Relaxed structures: Mo2Se3Te

In Mo2Se3Te, every Mo atom was replaced by V, Sn or W. Each began in the structure of Mo2Se3Te, and the atoms and the lattice relaxed within its symmetry.

V2Se3Te (Pmn21), held on the lattice of Mo2Se3Te, spin-polarized, relaxed in PBE+D3(BJ) (VASP):
{"group": "Pmn2_1", "cell": {"a": 3.331, "b": 13.101, "c": 5.757}, "sites": [["Se", "2a", 0, 0.1213, 0.6687], ["Se", "2a", 0, 0.6186, 0.3321], ["Se", "2a", 0, 0.8789, 0.6658], ["Te", "2a", 0, 0.357, 0.3342], ["V", "2a", 0, 0.0007, 0.3339], ["V", "2a", 0, 0.4988, 0.6653]]}
